Relaxed structures: Cd4SSe3

In Cd4SSe3, one S atom in 4 was replaced by P, Cl or As. All runs used one cell of 32 atoms, in which the atoms and the lattice relaxed.

Cd4SSe3 (Pmm2), relaxed in r2SCAN+D3(BJ):
{"group": "Pmm2", "cell": {"a": 4.268, "b": 8.542, "c": 6.032}, "sites": [["Cd", "1c", 0.5, 0, 0.506], ["Cd", "1d", 0.5, 0.5, 0.4824], ["Cd", "2g", 0, 0.2577, 0.0061], ["S", "1b", 0, 0.5, 0.2508], ["Se", "1a", 0, 0, 0.249], ["Se", "2h", 0.5, 0.2554, 0.7498]]}

P substituting for S in Cd4SSe3 (Pmm2), 1 in 4, relaxed in r2SCAN:
{"group": "Fmm2", "cell": {"a": 17.162, "b": 17.184, "c": 12.118}, "sites": [["Cd", "8c", 0, 0.1228, 0.4871], ["Cd", "8c", 0, 0.1243, 0.9926], ["Cd", "8d", 0.1187, 0, 0.2559], ["Cd", "8d", 0.1203, 0, 0.7514], ["Cd", "16e", 0.1207, 0.2491, 0.2535], ["Cd", "16e", 0.2489, 0.1245, 0.5025], ["P", "4a", 0, 0, 0.376], ["S", "4a", 0, 0, 0.8756], ["S", "8c", 0, 0.2488, 0.8766], ["Se", "8b", 0.25, 0.25, 0.3748], ["Se", "8d", 0.2492, 0, 0.8735], ["Se", "16e", 0.1219, 0.1259, 0.6256], ["Se", "16e", 0.1234, 0.1247, 0.1246]]}

P substituting for S in Cd4SSe3 (Pmm2), 1 in 4, relaxed in PBEsol:
{"group": "Fmm2", "cell": {"a": 17.01, "b": 17.031, "c": 12.015}, "sites": [["Cd", "8c", 0, 0.1229, 0.487], ["Cd", "8c", 0, 0.1244, 0.9925], ["Cd", "8d", 0.1186, 0, 0.2559], ["Cd", "8d", 0.1202, 0, 0.7515], ["Cd", "16e", 0.1206, 0.2491, 0.2536], ["Cd", "16e", 0.2489, 0.1245, 0.5025], ["P", "4a", 0, 0, 0.3761], ["S", "4a", 0, 0, 0.8757], ["S", "8c", 0, 0.2489, 0.8767], ["Se", "8b", 0.25, 0.25, 0.3747], ["Se", "8d", 0.2493, 0, 0.8733], ["Se", "16e", 0.1218, 0.1259, 0.6256], ["Se", "16e", 0.1234, 0.1246, 0.1246]]}

P substituting for S in Cd4SSe3 (Pmm2), 1 in 4, relaxed in r2SCAN+D3(BJ):
{"group": "Fmm2", "cell": {"a": 17.071, "b": 17.094, "c": 12.05}, "sites": [["Cd", "8c", 0, 0.1228, 0.487], ["Cd", "8c", 0, 0.1243, 0.9927], ["Cd", "8d", 0.1188, 0, 0.2558], ["Cd", "8d", 0.1202, 0, 0.7513], ["Cd", "16e", 0.1206, 0.249, 0.2536], ["Cd", "16e", 0.2488, 0.1245, 0.5025], ["P", "4a", 0, 0, 0.3759], ["S", "4a", 0, 0, 0.8757], ["S", "8c", 0, 0.2487, 0.8768], ["Se", "8b", 0.25, 0.25, 0.3747], ["Se", "8d", 0.2492, 0, 0.8733], ["Se", "16e", 0.1218, 0.126, 0.6257], ["Se", "16e", 0.1235, 0.1246, 0.1245]]}

Cl substituting for S in Cd4SSe3 (Pmm2), 1 in 4, relaxed in r2SCAN:
{"group": "Fmm2", "cell": {"a": 17.292, "b": 17.316, "c": 12.182}, "sites": [["Cd", "8c", 0, 0.1236, 0.99], ["Cd", "8c", 0, 0.1375, 0.5013], ["Cd", "8d", 0.1206, 0, 0.7539], ["Cd", "8d", 0.1323, 0, 0.2434], ["Cd", "16e", 0.1222, 0.2488, 0.7532], ["Cd", "16e", 0.2487, 0.1262, 0.0025], ["Cl", "4a", 0, 0, 0.3755], ["S", "4a", 0, 0, 0.8749], ["S", "8c", 0, 0.2478, 0.8729], ["Se", "8b", 0.25, 0.25, 0.3746], ["Se", "8d", 0.2485, 0, 0.8774], ["Se", "16e", 0.1213, 0.1263, 0.1253], ["Se", "16e", 0.1238, 0.1241, 0.6247]]}

Cl substituting for S in Cd4SSe3 (Pmm2), 1 in 4, relaxed in PBEsol:
{"group": "Fmm2", "cell": {"a": 17.134, "b": 17.161, "c": 12.081}, "sites": [["Cd", "8c", 0, 0.1237, 0.9898], ["Cd", "8c", 0, 0.1372, 0.5009], ["Cd", "8d", 0.1205, 0, 0.754], ["Cd", "8d", 0.1319, 0, 0.2437], ["Cd", "16e", 0.1221, 0.2487, 0.7532], ["Cd", "16e", 0.2486, 0.1262, 0.0025], ["Cl", "4a", 0, 0, 0.3757], ["S", "4a", 0, 0, 0.8749], ["S", "8c", 0, 0.2477, 0.8728], ["Se", "8b", 0.25, 0.25, 0.3745], ["Se", "8d", 0.2485, 0, 0.8775], ["Se", "16e", 0.1212, 0.1264, 0.1253], ["Se", "16e", 0.1239, 0.124, 0.6248]]}

Cl substituting for S in Cd4SSe3 (Pmm2), 1 in 4, relaxed in r2SCAN+D3(BJ):
{"group": "Fmm2", "cell": {"a": 17.2, "b": 17.224, "c": 12.112}, "sites": [["Cd", "8c", 0, 0.1237, 0.9897], ["Cd", "8c", 0, 0.137, 0.5004], ["Cd", "8d", 0.1207, 0, 0.754], ["Cd", "8d", 0.1319, 0, 0.244], ["Cd", "16e", 0.1223, 0.2485, 0.753], ["Cd", "16e", 0.2485, 0.1263, 0.0028], ["Cl", "4a", 0, 0, 0.3758], ["S", "4a", 0, 0, 0.8749], ["S", "8c", 0, 0.2478, 0.8726], ["Se", "8b", 0.25, 0.25, 0.3745], ["Se", "8d", 0.2486, 0, 0.8777], ["Se", "16e", 0.1211, 0.1264, 0.1256], ["Se", "16e", 0.1238, 0.1239, 0.6244]]}

As substituting for S in Cd4SSe3 (Pmm2), 1 in 4, relaxed in r2SCAN:
{"group": "Fmm2", "cell": {"a": 17.199, "b": 17.232, "c": 12.14}, "sites": [["As", "4a", 0, 0, 0.3764], ["Cd", "8c", 0, 0.1236, 0.9928], ["Cd", "8c", 0, 0.1269, 0.4902], ["Cd", "8d", 0.1199, 0, 0.7512], ["Cd", "8d", 0.1226, 0, 0.2525], ["Cd", "16e", 0.1209, 0.2491, 0.2539], ["Cd", "16e", 0.2489, 0.1249, 0.502], ["S", "4a", 0, 0, 0.8754], ["S", "8c", 0, 0.2474, 0.876], ["Se", "8b", 0.25, 0.25, 0.3748], ["Se", "8d", 0.2481, 0, 0.8742], ["Se", "16e", 0.1226, 0.1261, 0.6263], ["Se", "16e", 0.1236, 0.1254, 0.124]]}

As substituting for S in Cd4SSe3 (Pmm2), 1 in 4, relaxed in PBEsol:
{"group": "Fmm2", "cell": {"a": 17.047, "b": 17.079, "c": 12.038}, "sites": [["As", "4a", 0, 0, 0.3766], ["Cd", "8c", 0, 0.1236, 0.9926], ["Cd", "8c", 0, 0.1272, 0.4903], ["Cd", "8d", 0.1198, 0, 0.7514], ["Cd", "8d", 0.1225, 0, 0.2524], ["Cd", "16e", 0.1209, 0.2491, 0.2539], ["Cd", "16e", 0.2489, 0.1248, 0.502], ["S", "4a", 0, 0, 0.8755], ["S", "8c", 0, 0.2474, 0.876], ["Se", "8b", 0.25, 0.25, 0.3747], ["Se", "8d", 0.2482, 0, 0.8741], ["Se", "16e", 0.1225, 0.126, 0.6263], ["Se", "16e", 0.1235, 0.1254, 0.124]]}

As substituting for S in Cd4SSe3 (Pmm2), 1 in 4, relaxed in r2SCAN+D3(BJ):
{"group": "Fmm2", "cell": {"a": 17.105, "b": 17.141, "c": 12.072}, "sites": [["As", "4a", 0, 0, 0.3767], ["Cd", "8c", 0, 0.1235, 0.9928], ["Cd", "8c", 0, 0.1271, 0.4901], ["Cd", "8d", 0.1198, 0, 0.751], ["Cd", "8d", 0.1225, 0, 0.2525], ["Cd", "16e", 0.1209, 0.249, 0.2539], ["Cd", "16e", 0.2488, 0.1248, 0.502], ["S", "4a", 0, 0, 0.8755], ["S", "8c", 0, 0.2473, 0.8761], ["Se", "8b", 0.25, 0.25, 0.3748], ["Se", "8d", 0.248, 0, 0.874], ["Se", "16e", 0.1225, 0.1262, 0.6263], ["Se", "16e", 0.1236, 0.1253, 0.124]]}
